Relaxed structures: ZrTiSi4

Biaxial strain was applied to ZrTiSi4 in the (100) plane. Positive strain is tensile. Indices refer to the conventional cell of the ordered crystal (C2/m). The atoms and the rest of the lattice relaxed, so that the only stress is the imposed one.

ZrTiSi4 (C2/m), relaxed in PBEsol (Quantum ESPRESSO):
{"group": "C2/m", "cell": {"a": 13.971, "b": 3.604, "c": 7.215, "beta": 90.09}, "sites": [["Si", "4i", 0.0572, 0.5, 0.366], ["Si", "4i", 0.0587, 0.5, 0.8834], ["Si", "4i", 0.2472, 0.5, 0.1214], ["Si", "4i", 0.2472, 0, 0.37], ["Ti", "4i", 0.1046, 0, 0.1231], ["Zr", "4i", 0.103, 0, 0.6266]]}

ZrTiSi4 (C2/m), -1.6% biaxial strain in the (100) plane, relaxed in PBEsol (Quantum ESPRESSO):
{"group": "C2/m", "cell": {"a": 14.163, "b": 3.547, "c": 7.1, "beta": 90.09}, "sites": [["Si", "4i", 0.0555, 0.5, 0.3655], ["Si", "4i", 0.0585, 0.5, 0.8843], ["Si", "4i", 0.2471, 0.5, 0.1218], ["Si", "4i", 0.2473, 0, 0.3707], ["Ti", "4i", 0.1057, 0, 0.1239], ["Zr", "4i", 0.1038, 0, 0.6262]]}

ZrTiSi4 (C2/m), -0.8% biaxial strain in the (100) plane, relaxed in PBEsol (Quantum ESPRESSO):
{"group": "C2/m", "cell": {"a": 14.062, "b": 3.576, "c": 7.158, "beta": 90.09}, "sites": [["Si", "4i", 0.0564, 0.5, 0.3658], ["Si", "4i", 0.0586, 0.5, 0.8839], ["Si", "4i", 0.2472, 0.5, 0.1216], ["Si", "4i", 0.2472, 0, 0.3704], ["Ti", "4i", 0.1051, 0, 0.1235], ["Zr", "4i", 0.1034, 0, 0.6264]]}

ZrTiSi4 (C2/m), +0.8% biaxial strain in the (100) plane, relaxed in PBEsol (Quantum ESPRESSO):
{"group": "C2/m", "cell": {"a": 13.888, "b": 3.633, "c": 7.273, "beta": 90.09}, "sites": [["Si", "4i", 0.0579, 0.5, 0.3662], ["Si", "4i", 0.0587, 0.5, 0.883], ["Si", "4i", 0.2472, 0, 0.3696], ["Si", "4i", 0.2472, 0.5, 0.1213], ["Ti", "4i", 0.1042, 0, 0.1228], ["Zr", "4i", 0.1027, 0, 0.6267]]}

ZrTiSi4 (C2/m), +1.6% biaxial strain in the (100) plane, relaxed in PBEsol (Quantum ESPRESSO):
{"group": "C2/m", "cell": {"a": 13.812, "b": 3.662, "c": 7.331, "beta": 90.08}, "sites": [["Si", "4i", 0.0585, 0.5, 0.3665], ["Si", "4i", 0.0587, 0.5, 0.8826], ["Si", "4i", 0.2471, 0, 0.3693], ["Si", "4i", 0.2472, 0.5, 0.1212], ["Ti", "4i", 0.1039, 0, 0.1225], ["Zr", "4i", 0.1024, 0, 0.6268]]}

ZrTiSi4 (C2/m), +1.6% biaxial strain in the (100) plane, other dimensions held, relaxed in PBEsol (Quantum ESPRESSO):
{"group": "C2/m", "cell": {"a": 13.97, "b": 3.662, "c": 7.331, "beta": 90.09}, "sites": [["Si", "4i", 0.0576, 0.5, 0.3665], ["Si", "4i", 0.0583, 0.5, 0.8828], ["Si", "4i", 0.2472, 0, 0.3696], ["Si", "4i", 0.2472, 0.5, 0.1213], ["Ti", "4i", 0.1045, 0, 0.1228], ["Zr", "4i", 0.1028, 0, 0.6267]]}
